Relaxed structures: SrGa2Al6

In SrGa2Al6, one Al atom in 24 (site 2 of 3) was replaced by Si, Ni or Ge. All runs used one cell of 36 atoms, in which the atoms and the lattice relaxed.

SrGa2Al6 (P4/mmm), relaxed in r2SCAN+rVV10:
{"group": "P4/mmm", "cell": {"a": 4.13, "c": 9.795}, "sites": [["Al", "1b", 0, 0, 0.5], ["Al", "1d", 0.5, 0.5, 0.5], ["Al", "4i", 0, 0.5, 0.298], ["Ga", "2h", 0.5, 0.5, 0.1316], ["Sr", "1a", 0, 0, 0]]}

SrGa2Al6 (P4/mmm), relaxed in HSE06:
{"group": "P4/mmm", "cell": {"a": 4.163, "c": 9.861}, "sites": [["Al", "1b", 0, 0, 0.5], ["Al", "1d", 0.5, 0.5, 0.5], ["Al", "4i", 0, 0.5, 0.2977], ["Ga", "2h", 0.5, 0.5, 0.1315], ["Sr", "1a", 0, 0, 0]]}

SrGa2Al6 (P4/mmm), relaxed in HISS+SOC:
{"group": "P4/mmm", "cell": {"a": 4.15, "c": 9.802}, "sites": [["Al", "1b", 0, 0, 0.5], ["Al", "1d", 0.5, 0.5, 0.5], ["Al", "4i", 0, 0.5, 0.297], ["Ga", "2h", 0.5, 0.5, 0.1313], ["Sr", "1a", 0, 0, 0]]}

Si substituting for Al (site 2 of 3) in SrGa2Al6 (P4/mmm), 1 in 24, relaxed in r2SCAN:
{"group": "I4/mmm", "cell": {"a": 8.28, "c": 19.561}, "sites": [["Al", "2a", 0, 0, 0], ["Al", "4c", 0, 0.5, 0], ["Al", "8h", 0.2499, 0.2499, 0], ["Al", "16n", 0, 0.2489, 0.3998], ["Al", "16n", 0, 0.2508, 0.101], ["Ga", "4e", 0, 0, 0.1836], ["Ga", "4e", 0, 0, 0.3163], ["Ga", "8g", 0, 0.5, 0.1837], ["Si", "2b", 0, 0, 0.5], ["Sr", "8f", 0.25, 0.25, 0.25]]}

Si substituting for Al (site 2 of 3) in SrGa2Al6 (P4/mmm), 1 in 24, relaxed in PBEsol:
{"group": "I4/mmm", "cell": {"a": 8.258, "c": 19.559}, "sites": [["Al", "2a", 0, 0, 0], ["Al", "4c", 0, 0.5, 0], ["Al", "8h", 0.2497, 0.2497, 0.5], ["Al", "16n", 0, 0.2489, 0.3989], ["Al", "16n", 0, 0.2506, 0.1018], ["Ga", "4e", 0, 0, 0.1849], ["Ga", "4e", 0, 0, 0.3151], ["Ga", "8g", 0, 0.5, 0.1849], ["Si", "2b", 0, 0, 0.5], ["Sr", "8f", 0.25, 0.25, 0.25]]}

Si substituting for Al (site 2 of 3) in SrGa2Al6 (P4/mmm), 1 in 24, relaxed in r2SCAN+rVV10:
{"group": "I4/mmm", "cell": {"a": 8.257, "c": 19.524}, "sites": [["Al", "2a", 0, 0, 0], ["Al", "4c", 0, 0.5, 0], ["Al", "8h", 0.25, 0.25, 0], ["Al", "16n", 0, 0.249, 0.3994], ["Al", "16n", 0, 0.2507, 0.1013], ["Ga", "4e", 0, 0, 0.184], ["Ga", "4e", 0, 0, 0.3159], ["Ga", "8g", 0, 0.5, 0.1841], ["Si", "2b", 0, 0, 0.5], ["Sr", "8f", 0.25, 0.25, 0.25]]}

Si substituting for Al (site 2 of 3) in SrGa2Al6 (P4/mmm), 1 in 24, relaxed in HSE06:
{"group": "I4/mmm", "cell": {"a": 8.325, "c": 19.656}, "sites": [["Al", "2a", 0, 0, 0], ["Al", "4c", 0, 0.5, 0], ["Al", "8h", 0.25, 0.25, 0.5], ["Al", "16n", 0, 0.249, 0.3993], ["Al", "16n", 0, 0.2509, 0.1015], ["Ga", "4e", 0, 0, 0.184], ["Ga", "4e", 0, 0, 0.316], ["Ga", "8g", 0, 0.5, 0.1842], ["Si", "2b", 0, 0, 0.5], ["Sr", "8f", 0.25, 0.25, 0.25]]}

Si substituting for Al (site 2 of 3) in SrGa2Al6 (P4/mmm), 1 in 24, relaxed in HISS+SOC:
{"group": "I4/mmm", "cell": {"a": 8.288, "c": 19.563}, "sites": [["Al", "2a", 0, 0, 0], ["Al", "4c", 0, 0.5, 0], ["Al", "8h", 0.2499, 0.2499, 0.5], ["Al", "16n", 0, 0.2491, 0.3986], ["Al", "16n", 0, 0.2509, 0.102], ["Ga", "4e", 0, 0, 0.1842], ["Ga", "4e", 0, 0, 0.316], ["Ga", "8g", 0, 0.5, 0.1844], ["Si", "2b", 0, 0, 0.5], ["Sr", "8f", 0.25, 0.25, 0.25]]}

Ni substituting for Al (site 2 of 3) in SrGa2Al6 (P4/mmm), 1 in 24, relaxed in r2SCAN:
{"group": "Imm2", "cell": {"a": 8.223, "b": 19.612, "c": 8.231}, "sites": [["Al", "2a", 0, 0, 0.4988], ["Al", "2a", 0, 0, 0.9994], ["Al", "2b", 0, 0.5, 0.997], ["Al", "4c", 0.244, 0.5, 0.254], ["Al", "4c", 0.2453, 0.5, 0.7441], ["Al", "4d", 0, 0.0988, 0.7529], ["Al", "4d", 0, 0.0989, 0.2472], ["Al", "4d", 0, 0.4016, 0.2553], ["Al", "4d", 0, 0.4019, 0.7431], ["Al", "8e", 0.2433, 0.402, 0.4992], ["Al", "8e", 0.2471, 0.4011, 0.0005], ["Ga", "4d", 0, 0.181, 0.5003], ["Ga", "4d", 0, 0.1826, 0.9999], ["Ga", "4d", 0, 0.3154, 0.5002], ["Ga", "4d", 0, 0.3172, 0.9997], ["Ni", "2b", 0, 0.5, 0.4813], ["Sr", "8e", 0.2498, 0.2499, 0.2502]]}

Ni substituting for Al (site 2 of 3) in SrGa2Al6 (P4/mmm), 1 in 24, relaxed in PBEsol:
{"group": "Imm2", "cell": {"a": 8.2, "b": 19.568, "c": 8.228}, "sites": [["Al", "2a", 0, 0, 0.498], ["Al", "2a", 0, 0, 0.9996], ["Al", "2b", 0, 0.5, 0.9947], ["Al", "4c", 0.2432, 0.5, 0.2533], ["Al", "4c", 0.2444, 0.5, 0.7435], ["Al", "4d", 0, 0.0996, 0.7535], ["Al", "4d", 0, 0.0999, 0.2482], ["Al", "4d", 0, 0.4002, 0.2548], ["Al", "4d", 0, 0.4005, 0.7441], ["Al", "8e", 0.2424, 0.4015, 0.4995], ["Al", "8e", 0.2472, 0.4001, 0.0013], ["Ga", "4d", 0, 0.1823, 0.5016], ["Ga", "4d", 0, 0.1836, 0.0007], ["Ga", "4d", 0, 0.3139, 0.501], ["Ga", "4d", 0, 0.3157, 0.0004], ["Ni", "2b", 0, 0.5, 0.4666], ["Sr", "8e", 0.2497, 0.2498, 0.2513]]}

Ni substituting for Al (site 2 of 3) in SrGa2Al6 (P4/mmm), 1 in 24, relaxed in r2SCAN+rVV10:
{"group": "Imm2", "cell": {"a": 8.205, "b": 19.559, "c": 8.204}, "sites": [["Al", "2a", 0, 0, 0.4992], ["Al", "2b", 0, 0.5, 0.4983], ["Al", "2b", 0, 0.5, 0.9985], ["Al", "4c", 0.2442, 0, 0.2429], ["Al", "4c", 0.2447, 0, 0.754], ["Al", "4d", 0, 0.0984, 0.7547], ["Al", "4d", 0, 0.0985, 0.242], ["Al", "4d", 0, 0.4009, 0.251], ["Al", "4d", 0, 0.4009, 0.7452], ["Al", "8e", 0.2437, 0.0985, 0.9984], ["Al", "8e", 0.2471, 0.0991, 0.4979], ["Ga", "4d", 0, 0.1831, 0.4981], ["Ga", "4d", 0, 0.1851, 0.998], ["Ga", "4d", 0, 0.3169, 0.4981], ["Ga", "4d", 0, 0.3187, 0.998], ["Ni", "2a", 0, 0, 0.0052], ["Sr", "8e", 0.2499, 0.25, 0.248]]}

Ni substituting for Al (site 2 of 3) in SrGa2Al6 (P4/mmm), 1 in 24, relaxed in HSE06 (doubtful: this method may have relaxed the cell to another structure than the given one):
{"group": "Imm2", "cell": {"a": 8.242, "b": 19.652, "c": 8.362}, "sites": [["Al", "2a", 0, 0, 0.0093], ["Al", "2b", 0, 0.5, 0.0004], ["Al", "2b", 0, 0.5, 0.5045], ["Al", "4c", 0.2444, 0, 0.7521], ["Al", "4c", 0.2453, 0, 0.253], ["Al", "4d", 0, 0.1, 0.2522], ["Al", "4d", 0, 0.101, 0.7474], ["Al", "4d", 0, 0.4002, 0.749], ["Al", "4d", 0, 0.4007, 0.2454], ["Al", "8e", 0.2394, 0.096, 0.5], ["Al", "8e", 0.248, 0.0998, 0.9965], ["Ga", "4d", 0, 0.1839, 0.9983], ["Ga", "4d", 0, 0.1847, 0.4966], ["Ga", "4d", 0, 0.3179, 0.4958], ["Ga", "4d", 0, 0.3185, 0.9973], ["Ni", "2a", 0, 0, 0.5714], ["Sr", "8e", 0.2495, 0.2503, 0.7462]]}

Ni substituting for Al (site 2 of 3) in SrGa2Al6 (P4/mmm), 1 in 24, relaxed in HISS+SOC (doubtful: this method may have relaxed the cell to another structure than the given one):
{"group": "Imm2", "cell": {"a": 8.213, "b": 19.555, "c": 8.337}, "sites": [["Al", "2a", 0, 0, 0.495], ["Al", "2a", 0, 0, 0.9998], ["Al", "2b", 0, 0.5, 0.991], ["Al", "4c", 0.2443, 0.5, 0.2476], ["Al", "4c", 0.2453, 0.5, 0.7471], ["Al", "4d", 0, 0.0997, 0.7546], ["Al", "4d", 0, 0.1003, 0.251], ["Al", "4d", 0, 0.3987, 0.2527], ["Al", "4d", 0, 0.3997, 0.7482], ["Al", "8e", 0.2396, 0.4038, 0.4999], ["Al", "8e", 0.2481, 0.3999, 0.0035], ["Ga", "4d", 0, 0.1816, 0.0025], ["Ga", "4d", 0, 0.1824, 0.5042], ["Ga", "4d", 0, 0.3153, 0.5036], ["Ga", "4d", 0, 0.3159, 0.0019], ["Ni", "2b", 0, 0.5, 0.4284], ["Sr", "8e", 0.2495, 0.2497, 0.2538]]}

Ge substituting for Al (site 2 of 3) in SrGa2Al6 (P4/mmm), 1 in 24, relaxed in r2SCAN:
{"group": "I4/mmm", "cell": {"a": 8.298, "c": 19.601}, "sites": [["Al", "2a", 0, 0, 0], ["Al", "4c", 0, 0.5, 0], ["Al", "8h", 0.2477, 0.2477, 0], ["Al", "16n", 0, 0.2508, 0.1012], ["Al", "16n", 0, 0.2515, 0.3986], ["Ga", "4e", 0, 0, 0.1835], ["Ga", "4e", 0, 0, 0.3167], ["Ga", "8g", 0, 0.5, 0.1844], ["Ge", "2b", 0, 0, 0.5], ["Sr", "8f", 0.25, 0.25, 0.25]]}

Ge substituting for Al (site 2 of 3) in SrGa2Al6 (P4/mmm), 1 in 24, relaxed in PBEsol:
{"group": "I4/mmm", "cell": {"a": 8.278, "c": 19.597}, "sites": [["Al", "2a", 0, 0, 0], ["Al", "4c", 0, 0.5, 0], ["Al", "8h", 0.248, 0.248, 0], ["Al", "16n", 0, 0.2506, 0.102], ["Al", "16n", 0, 0.2514, 0.398], ["Ga", "4e", 0, 0, 0.1849], ["Ga", "4e", 0, 0, 0.3155], ["Ga", "8g", 0, 0.5, 0.1854], ["Ge", "2b", 0, 0, 0.5], ["Sr", "8f", 0.25, 0.25, 0.25]]}

Ge substituting for Al (site 2 of 3) in SrGa2Al6 (P4/mmm), 1 in 24, relaxed in r2SCAN+rVV10:
{"group": "I4/mmm", "cell": {"a": 8.275, "c": 19.558}, "sites": [["Al", "2a", 0, 0, 0], ["Al", "4c", 0, 0.5, 0], ["Al", "8h", 0.2478, 0.2478, 0], ["Al", "16n", 0, 0.2508, 0.1015], ["Al", "16n", 0, 0.2515, 0.3983], ["Ga", "4e", 0, 0, 0.184], ["Ga", "4e", 0, 0, 0.3164], ["Ga", "8g", 0, 0.5, 0.1847], ["Ge", "2b", 0, 0, 0.5], ["Sr", "8f", 0.25, 0.25, 0.25]]}

Ge substituting for Al (site 2 of 3) in SrGa2Al6 (P4/mmm), 1 in 24, relaxed in HSE06:
{"group": "I4/mmm", "cell": {"a": 8.343, "c": 19.692}, "sites": [["Al", "2a", 0, 0, 0], ["Al", "4c", 0, 0.5, 0], ["Al", "8h", 0.2477, 0.2477, 0], ["Al", "16n", 0, 0.251, 0.1017], ["Al", "16n", 0, 0.2516, 0.3981], ["Ga", "4e", 0, 0, 0.1839], ["Ga", "4e", 0, 0, 0.3165], ["Ga", "8g", 0, 0.5, 0.1848], ["Ge", "2b", 0, 0, 0.5], ["Sr", "8f", 0.25, 0.25, 0.25]]}

Ge substituting for Al (site 2 of 3) in SrGa2Al6 (P4/mmm), 1 in 24, relaxed in HISS+SOC:
{"group": "I4/mmm", "cell": {"a": 8.308, "c": 19.596}, "sites": [["Al", "2a", 0, 0, 0], ["Al", "4c", 0, 0.5, 0], ["Al", "8h", 0.2478, 0.2478, 0], ["Al", "16n", 0, 0.251, 0.1021], ["Al", "16n", 0, 0.2516, 0.3976], ["Ga", "4e", 0, 0, 0.1842], ["Ga", "4e", 0, 0, 0.3164], ["Ga", "8g", 0, 0.5, 0.1849], ["Ge", "2b", 0, 0, 0.5], ["Sr", "8f", 0.25, 0.25, 0.25]]}
